Computed properties of RuSn4P4 (P1)

RuSn4P4 was derived from RuSi4P4 (P1) by replacing Si by Sn.

Method
The geometry is from r2SCAN (our DFT code, 500 eV cutoff). Values from the hybrid HSE06 (our DFT code) and PBEsol (our DFT code) follow a separate relaxation.

Computing times, on virtual CPUs of a shared AMD EPYC server
Method | k-points | One run
r2SCAN (our DFT code) | 8×7×6 | 2.2 min on 2 CPUs
PBEsol (our DFT code) | 8×7×6 | 3.3 min on 1 CPU
rSCAN (VASP) | 8×7×6 | not given
HSE06 (our DFT code) | 8×7×6 | 1.8 min on 8 CPUs
Hartree-Fock (our DFT code) | 3×3×3 | 4.1 min on 1 CPU
PBEsol+DMFT (w2dynamics) | 8×6×6 | not given
One run is the wall time to compute the 9-atom cell from scratch, at fixed geometry with those k-points, plus any analysis of its bands, orbitals and charges, which differs between methods. Semilocal runs correct the energies, forces and stresses of Hartree-Fock (our DFT code) for a coarse k-mesh, and a single run's time leaves them out. DMFT's k-points and times are for primitive cells, which can have fewer atoms, and one run covers its bands and all the iterations of its loop.

The formation energy's elemental references include orthorhombic P.

Structure
The crystal is triclinic (P1). Its primitive cell in extended XYZ format, in Å:
9
Lattice="5.4386 -0.0054 -0.0234 2.047 5.8116 -0.0001 2.4862 -0.3125 6.2861" pbc="T T T"
Sn 3.119 1.859 2.694
Sn 5.346 3.181 5.584
Sn 5.814 4.472 1.378
Sn 8.306 5.492 4.327
P 1.601 0.015 1.89
P 4.105 1.024 4.889
P 4.653 2.244 0.706
P 6.878 3.536 3.536
Ru 0.093 0.144 0.036

Properties
Property | Method and value
Band gap (eV) | r2SCAN gives 0.78, HSE06 gives 1.33, PBEsol gives 0.47
Formation energy (eV/atom) | r2SCAN gives −0.186, HSE06 gives −0.218, PBEsol gives −0.179
Volume per atom (Å³) | r2SCAN gives 22.12, HSE06 gives 21.85, PBEsol gives 21.71
Harmonic-mean electron mass (m_e) | r2SCAN gives 0.254, HSE06 gives 0.266
Harmonic-mean hole mass (m_e) | r2SCAN gives 1.00

In r2SCAN the gap is indirect; the valence edge is mainly Ru d and P p. Hartree-Fock typically makes a semiconductor's gap 5.9 eV too wide. Hartree-Fock in our DFT code disagrees on the band gap, giving 6.75 eV. Dynamical mean-field theory (PBEsol+DMFT in w2dynamics; U = 4.7 eV and J = 0.62 eV on Ru d; a static U of 2 eV on P p) describes the paramagnet at 600 K. Such results depend on U and J, and a gap is typically 0.6 eV off. The paramagnet is an insulator, whose states are 43% Ru d just below the gap and 26% just above. It has a gap of about 0.7 eV and no large unscreened d moment.

Stability
At 0 K, r2SCAN finds no imaginary vibration at the zone centre.